Crystal record: VNi2Si2 (P4/mbm)

VNi2Si2 was built from MoNi2Si2 (P4/mbm) by replacing Mo by V.

The geometry is from r2SCAN (our DFT code, 500 eV cutoff) under symmetry constraints. Values from PBEsol (our DFT code) follow a separate relaxation.

Computing times, on virtual CPUs of a shared Intel Xeon server
Method | k-points | One run
r2SCAN (our DFT code) | 5×5×12 | 79 s on 1 CPU
PBEsol (our DFT code) | 5×5×12 | 47 s on 1 CPU
LAK (VASP) | 5×5×12 | not given
HSE06 (our DFT code) | 5×5×11 | 95 s on 6 CPUs
One run is the wall time to compute the 10-atom cell from scratch, at fixed geometry with those k-points, plus any analysis of its bands, orbitals and charges, which differs between methods.

The properties listed below are for a state with no moment on Ni. The resistivity is only the part that phonons cause in a perfect, ordered crystal, by the Boltzmann equation with harmonic phonons and no thermal expansion. In tests, half of 74 compounds measured 1.1 to 2 times r2SCAN's value, or 1.2 to 2.1 times PBEsol's, in part from their defects. A quarter measured more, carbides often several times as much, and a few about a third less than was computed. The mean over directions is the inverse of the mean conductivity, and is near a polycrystal's value.

{"space_group": "P4/mbm (No. 127)", "abc_angstrom": [6.686, 6.686, 2.57], "angles": [90, 90, 90], "sites": [["Si", "4g", 0.1531, 0.3469, 0], ["Ni", "4h", 0.3576, 0.1424, 0.5], ["V", "2a", 0, 0, 0]]}

Formation energy (eV/atom): r2SCAN gives −0.434, PBEsol gives −0.510
Volume per atom (Å³): r2SCAN gives 11.49, PBEsol gives 11.44
Resistivity from phonons at 300 K (mean over directions), in μΩ cm: r2SCAN gives 40.7, PBEsol gives 41.5
Bulk modulus (GPa): PBEsol gives 209

It has no band gap in r2SCAN, and the states at the Fermi level are mainly V d and Ni d. It has none in HSE06 either. SOGGA11 in the program VASP disagrees on the volume per atom, giving 12.49 Å³.

At 0 K, r2SCAN finds no imaginary vibration in a supercell of 200 atoms.